Relaxed structures: YbPb

Films of YbPb with (101) faces were cut to different thicknesses. Each has the bulk's composition, and bare surfaces. The in-plane lattice was held at the bulk's, and all atoms relaxed.

The (101) surface of YbPb (P4/mmm), 5.5 Å film, relaxed in r2SCAN (doubtful):
4
Lattice="5.7138 0 0 0 3.5602 0 0 0 15.7552" pbc="T T F"
Yb 4.257 0 6.501
Pb 1.481 1.78 6.473
Yb 0.571 0 9.254
Pb 3.346 1.78 9.282

The (101) surface of YbPb (P4/mmm), 5.5 Å film, relaxed in PBEsol:
4
Lattice="5.662 0 0 0 3.5135 0 0 0 15.7552" pbc="T T F"
Yb 4.245 0 6.491
Pb 1.473 1.757 6.507
Pb 3.311 1.757 9.248
Yb 0.538 0 9.264

The (101) surface of YbPb (P4/mmm), 8.3 Å film, relaxed in r2SCAN (doubtful):
6
Lattice="5.7138 0 0 0 3.5602 0 0 0 18.5104" pbc="T T F"
Pb 0.576 1.78 6.375
Yb 3.486 0 6.511
Yb 1.313 0 9.255
Pb 4.17 1.78 9.255
Yb 4.855 0 11.999
Pb 2.051 1.78 12.136

The (101) surface of YbPb (P4/mmm), 8.3 Å film, relaxed in PBEsol:
6
Lattice="5.662 0 0 0 3.5135 0 0 0 18.5104" pbc="T T F"
Pb 0.535 1.757 6.429
Yb 3.415 0 6.525
Yb 1.302 0 9.255
Pb 4.133 1.757 9.255
Yb 4.851 0 11.985
Pb 2.069 1.757 12.081

The (101) surface of YbPb (P4/mmm), 11.0 Å film, relaxed in r2SCAN (doubtful):
8
Lattice="5.7138 0 0 0 3.5602 0 0 0 21.2656" pbc="T T F"
Pb 0.65 1.78 6.346
Yb 3.555 0 6.471
Pb 4.218 1.78 9.218
Yb 1.352 0 9.254
Yb 4.788 0 12.012
Pb 1.923 1.78 12.048
Yb 2.585 0 14.795
Pb 5.491 1.78 14.92

The (101) surface of YbPb (P4/mmm), 11.0 Å film, relaxed in PBEsol:
8
Lattice="5.662 0 0 0 3.5135 0 0 0 21.2656" pbc="T T F"
Pb 0.585 1.757 6.428
Yb 3.456 0 6.494
Pb 4.176 1.757 9.213
Yb 1.34 0 9.283
Yb 4.745 0 11.983
Pb 1.909 1.757 12.052
Yb 2.628 0 14.772
Pb 5.5 1.757 14.837

The (101) surface of YbPb (P4/mmm), 13.8 Å film, relaxed in r2SCAN (doubtful):
10
Lattice="5.7138 0 0 0 3.5602 0 0 0 24.0208" pbc="T T F"
Pb 0.565 1.78 6.377
Yb 3.481 0 6.471
Yb 1.359 0 9.245
Pb 4.23 1.78 9.187
Yb 4.827 0 12.01
Pb 1.97 1.78 12.01
Yb 2.582 0 14.776
Pb 5.425 1.78 14.834
Yb 0.46 0 17.55
Pb 3.376 1.78 17.643

The (101) surface of YbPb (P4/mmm), 13.8 Å film, relaxed in PBEsol:
10
Lattice="5.662 0 0 0 3.5135 0 0 0 24.0208" pbc="T T F"
Yb 3.373 0 6.522
Pb 0.49 1.757 6.46
Pb 4.15 1.757 9.22
Yb 1.31 0 9.28
Yb 4.783 0 12.01
Pb 1.952 1.757 12.01
Yb 2.595 0 14.741
Pb 5.417 1.757 14.801
Yb 0.531 0 17.499
Pb 3.415 1.757 17.56
